Tetragonal Rb2NaMnF6 from first principles

The starting structure is Materials Project mp-558050.

Method
VASP relaxed the atoms and the lattice in PBE+U, with PBE PAW potentials (F, Na_pv, Mn_pv, Rb_sv), a 520 eV cutoff, Gaussian smearing of 0.05 eV, U = 3.9 eV on Mn d and 5×5×5 k-points along the computed cell's own vectors. r2SCAN was run once at that geometry, with no U, from the same starting spins. The spins are collinear and spin–orbit coupling is left out, so no moment has an orbital part. An atom's moment is the part within a sphere round it, so the atoms' moments needn't add up to the cell's. In a test, such moments on V to Ni lay typically 0.2 to 0.4 μB from measured ordered moments. In a test, a search of spin orders like the one below ended with antiparallel spins for three in four known antiferromagnets, and with parallel ones for seven in eight ferromagnets.

Computing times, on virtual CPUs of a shared Intel Xeon server
Method | k-points | Work | Runs | Total CPU time
PBE+U (VASP) | 5×5×5 | 1 cell of 10 atoms, relaxed | 6 | 3.2 h
r2SCAN (VASP) | 5×5×5 | 1 cell of 10 atoms, fixed geometry | 1 | 22 min
A total includes any relaxation, mostly from another method's geometry, and further runs for band edges, spin states, other properties or references, whose cells and meshes can differ.

The PBE+U formation energy is against the pure elements, each relaxed by the same method but with no U on Mn. It includes the fitted corrections of Wang et al. (2021) that the Materials Project uses: −0.462 eV for each F and −1.668 eV for each Mn. In a test on known compounds, such values lay typically 0.05 eV per atom from measured enthalpies, and over 0.18 in one case of ten. It doesn't show whether the crystal is stable against other compounds.

Structure
The crystal is tetragonal, I4/mmm (No. 139), with a = 6.017 Å, c = 8.870 Å. These and the sites are of the conventional cell, and the computed one has 10 atoms.

Element | Site | Position | Spin moment in PBE+U (μB) | Spin moment in r2SCAN (μB)
F | 4e | 0, 0, 0.2399 | 0.05 | 0.06
F | 8h | 0.2241, 0.2241, 0 | 0.00 | 0.01
Na | 2b | 0, 0, 1/2 | 0.00 | 0.00
Mn | 2a | 0, 0, 0 | 3.82 | 3.73
Rb | 4d | 0, 1/2, 1/4 | 0.00 | 0.00

Results
Net spin moment of the 10-atom cell: PBE+U gives 4.00 μB, r2SCAN gives 4.00 μB
Formation energy: PBE+U gives −3.004 eV/atom
Volume: PBE+U gives 16.05 Å³ per atom

In PBE+U the state given has parallel spins, and a gap at the computed k-points. Its spins started with sizes of 5 μB on Mn. The crystal was first relaxed from a start with parallel spins, and two other patterns of signs were then tried at that geometry. The first state is the one given. The nearest other had antiparallel spins that cancel, and lay within 1 meV per atom of Mn of it, above or below. So small a difference leaves the true order open. The relaxation kept the symmetry of the atoms and their starting spins. Any distortions of under 0.02 Å were then averaged out.

Experiment
The measured lattice constant a is 5.915 Å (Siebert and Hoppe, 1972), while PBE+U gives 6.017 Å. The measured lattice constant c is 8.66 Å (Siebert and Hoppe, 1972), while PBE+U gives 8.870 Å.